CdTlP3O6 (R3)

This crystal was derived from CdTlN3O6 (R3) by replacing N by P.

How was it computed?
The geometry is from r2SCAN (our DFT code, 500 eV cutoff) under symmetry constraints. Single-point runs followed with the hybrid HSE06 (our DFT code). Values from PBEsol (our DFT code) follow a separate relaxation.

Computing times, on virtual CPUs of a shared AMD EPYC server
Method | k-points | One run
r2SCAN (our DFT code) | 5×5×5 | 51 s on 1 CPU
PBEsol (our DFT code) | 5×5×5 | 36 s on 1 CPU
r2SCAN (our DFT code, second run) | 5×5×5 | 30 s on 1 CPU
MGGAC (VASP) | 5×5×5 | not given
HSE06 (our DFT code) | 3×3×3 | 56 s on 1 CPU
One run is the wall time to compute the 11-atom cell from scratch, at fixed geometry with those k-points, plus any analysis of its bands, orbitals and charges, which differs between methods.

An atom moved by 0.9 Å as the cell relaxed, so its bonds may not be those that it was built with. The cell's proportions changed by 52% as it relaxed. Spin-orbit coupling is left out of the properties listed below, though the crystal holds Tl. The formation energy's elemental references include orthorhombic P.

Where are the atoms?
The crystal is trigonal (R3). Its primitive cell in extended XYZ format, in Å:
11
Lattice="4.6906 2.7081 2.4671 -4.6906 2.7081 2.4671 0 -5.4163 2.4671" pbc="T T T"
P -1.805 1.769 4.562
P -0.629 -2.448 4.562
P 2.435 0.679 4.562
O 1.385 -1.134 2.175
O 0.29 1.766 2.175
O -1.675 -0.632 2.175
O -1.593 2.952 3.419
O -1.76 -2.856 3.419
O 3.353 -0.097 3.419
Cd 0 0 3.94
Tl 0 0 0.27

What does the calculation predict?
Band gap (eV): r2SCAN gives 3.63, HSE06 gives 4.42, PBEsol gives 3.09
Formation energy (eV/atom): r2SCAN gives −1.646, PBEsol gives −1.559
Volume per atom (Å³): r2SCAN gives 17.09, PBEsol gives 16.94
Mean static permittivity: r2SCAN gives 8.3, PBEsol gives 8.9

In r2SCAN the gap is indirect; the valence edge is mainly O p and P p; the conduction edge is mainly Tl p, P p and Cd s.

What is known of its stability?
At 0 K, r2SCAN finds no imaginary vibration at the zone centre.